Computed properties of Ir2N (P63/mmc)

This crystal was derived from Re2N (P63/mmc) by replacing Re by Ir.

Quantum ESPRESSO relaxed the cell in PBE, with GBRV 1.5 ultrasoft PBE pseudopotentials, cutoffs of 50 Ry for the orbitals and 400 Ry for the density, and Gaussian smearing of 0.1 eV. A copy was also relaxed with the machine-learned potential PET-MAD-S 1.6.

Computing times, on virtual CPUs of a shared server
Method | k-points | One run
PBE (Quantum ESPRESSO) | 14×14×4 | 99 s on 2 CPUs
LAK (VASP) | 14×14×4 | not given
PET-MAD-S 1.6 | n/a | under 1 s on 1 CPU
One run is the wall time to compute the 6-atom cell from scratch, at fixed geometry with those k-points, plus any analysis of its bands, orbitals and charges, which differs between methods.

A machine-learned potential finds that this structure, once disturbed, distorts and gains at least 514 meV per atom. The density of states is a broadened average over interpolated bands, and can be 20% or more from the value at the Fermi level itself.

Method | Formation energy (eV/atom) | Volume per atom (Å³) | Density of states at E_F (states/eV per atom)
PBE | 0.980 | 12.07 | 0.93
PET-MAD-S 1.6 | 1.013 | 11.74 | n/a

It has no band gap in PBE, and the states at the Fermi level are mainly Ir d.

At 0 K, PET-MAD-S 1.6 finds it unstable, with imaginary vibration at the zone centre (down to 53i cm⁻¹). In PBE it is unstable against its elements.

data_Ir2N
_symmetry_space_group_name_H-M 'P63/mmc'
_symmetry_Int_Tables_number 194
_cell_length_a 2.839
_cell_length_b 2.839
_cell_length_c 10.37
_cell_angle_alpha 90
_cell_angle_beta 90
_cell_angle_gamma 120
loop_
_atom_site_label
_atom_site_fract_x
_atom_site_fract_y
_atom_site_fract_z
N1 0.6667 0.3333 0.25
Ir1 0.3333 0.6667 0.1124